Relaxed structures: Zr4AuGa

One point defect at a time was put into Zr4AuGa: Ga vacancy; Zr vacancy; Au interstitial. The perfect cell has 24 atoms. Its lattice was held, and the atoms relaxed.

A neutral Ga vacancy in Zr4AuGa (P4/mcc), 24-atom cell, relaxed in r2SCAN:
{"group": "I422", "cell": {"a": 9.599, "c": 10.824}, "sites": [["Au", "4c", 0, 0.5, 0], ["Au", "4d", 0, 0.5, 0.25], ["Ga", "2b", 0, 0, 0.5], ["Ga", "4e", 0, 0, 0.2556], ["Zr", "16k", 0.0938, 0.2454, 0.8727], ["Zr", "16k", 0.0985, 0.248, 0.3747]]}

A neutral Ga vacancy in Zr4AuGa (P4/mcc), 24-atom cell, relaxed in PBEsol:
{"group": "I422", "cell": {"a": 9.508, "c": 10.689}, "sites": [["Au", "4c", 0, 0.5, 0], ["Au", "4d", 0, 0.5, 0.25], ["Ga", "2b", 0, 0, 0.5], ["Ga", "4e", 0, 0, 0.2557], ["Zr", "16k", 0.0936, 0.2445, 0.8735], ["Zr", "16k", 0.0991, 0.2482, 0.375]]}

A neutral Zr vacancy in Zr4AuGa (P4/mcc), 24-atom cell, relaxed in r2SCAN:
23
Lattice="-6.7872 0 -5.4122 6.7872 0 -5.4122 0 -6.7872 -5.4122" pbc="T T T"
Au -0.036 -6.588 -14.906
Zr -1.154 -4.42 -13.33
Zr -2.381 -5.668 -10.824
Zr 4.335 -5.713 -10.824
Zr 1.097 -4.417 -10.824
Zr -1.192 -2.28 -10.824
Ga -3.595 -3.355 -9.518
Ga 3.499 -3.343 -9.517
Zr -1.154 -4.42 -8.319
Zr 1.061 -2.277 -8.319
Zr -4.512 -5.639 -8.123
Zr 2.275 -5.639 -8.114
Zr -2.369 -1.059 -8.114
Zr 4.419 -1.059 -8.123
Zr -5.726 -2.277 -7.917
Au -0.036 -6.588 -6.743
Ga 3.193 -3.355 -6.719
Ga -3.288 -3.343 -6.719
Au -0.058 -0.11 -6.742
Zr -0.029 -3.357 -5.412
Zr -4.502 -1.029 -5.412
Zr 2.359 -0.984 -5.412
Au -0.058 -0.11 -4.082

A neutral Zr vacancy in Zr4AuGa (P4/mcc), 24-atom cell, relaxed in PBEsol:
23
Lattice="-6.7229 0 -5.3443 6.7229 0 -5.3443 0 -6.7229 -5.3443" pbc="T T T"
Au -0.032 -6.518 -14.716
Zr -1.139 -4.375 -13.155
Zr 4.293 -5.66 -10.689
Zr -2.362 -5.62 -10.689
Zr 1.091 -4.386 -10.689
Zr -1.183 -2.248 -10.689
Ga -3.566 -3.33 -9.393
Ga 3.473 -3.305 -9.393
Zr -1.139 -4.375 -8.222
Zr 1.047 -2.259 -8.222
Zr -4.458 -5.597 -8.003
Zr 2.265 -5.597 -8.029
Zr -2.357 -1.038 -8.029
Zr 4.366 -1.038 -8.004
Zr -5.676 -2.259 -7.811
Au -0.032 -6.518 -6.661
Au -0.06 -0.116 -6.66
Ga -3.25 -3.305 -6.64
Ga 3.157 -3.33 -6.64
Zr -0.04 -3.32 -5.344
Zr -4.454 -1.014 -5.344
Zr 2.338 -0.975 -5.344
Au -0.06 -0.116 -4.028

A neutral Au interstitial in Zr4AuGa (P4/mcc), 24-atom cell, relaxed in r2SCAN:
25
Lattice="-6.7872 0 -5.4122 6.7872 0 -5.4122 0 -6.7872 -5.4122" pbc="T T T"
Au 0.082 -6.733 -14.895
Zr 2.387 -5.752 -13.504
Au 0.08 -6.746 -12.116
Zr -2.39 -5.77 -10.81
Zr 4.399 -5.761 -10.798
Zr 1.045 -4.379 -10.797
Zr -1.063 -2.379 -10.787
Ga 3.451 -3.329 -9.566
Ga -3.424 -3.407 -9.418
Zr 2.184 -5.168 -8.105
Zr 5.561 -4.522 -8.092
Zr -1.067 -4.39 -8.092
Zr -6.094 -2.735 -8.1
Zr 1.144 -2.351 -8.088
Zr -1.838 -1.277 -8.11
Zr 4.444 -1.09 -8.093
Au -4.328 -0.895 -8.064
Ga -3.426 -3.396 -6.776
Ga 3.443 -3.332 -6.623
Zr 2.343 -1.096 -5.459
Zr 1.044 -4.377 -5.401
Zr -1.063 -2.376 -5.408
Zr -4.452 -1.101 -5.288
Au -0.013 -0.002 -4.011
Au -0.017 -0.007 -1.351

A neutral Au interstitial in Zr4AuGa (P4/mcc), 24-atom cell, relaxed in PBEsol:
25
Lattice="-6.7229 0 -5.3443 6.7229 0 -5.3443 0 -6.7229 -5.3443" pbc="T T T"
Au 0.105 -6.661 -14.701
Au 0.105 -6.666 -11.97
Zr 4.413 -5.636 -10.734
Zr -2.312 -5.641 -10.598
Zr 1.03 -4.352 -10.615
Zr -1.047 -2.333 -10.622
Ga 3.383 -3.272 -9.447
Ga -3.404 -3.326 -9.296
Zr -4.332 -5.674 -7.991
Zr 2.298 -5.254 -7.994
Zr 5.355 -4.581 -7.988
Zr -1.023 -4.318 -7.992
Zr -6.198 -2.883 -7.998
Zr 1.138 -2.337 -7.992
Zr -1.894 -1.151 -7.996
Au -4.43 -1.107 -7.983
Zr 4.415 -1.069 -7.992
Ga -3.404 -3.325 -6.689
Ga 3.38 -3.271 -6.536
Zr 1.03 -4.353 -5.373
Zr -1.048 -2.333 -5.366
Zr 2.408 -0.994 -5.425
Zr -4.316 -0.995 -5.205
Au 0.019 -0.03 -3.959
Au 0.018 -0.031 -1.335
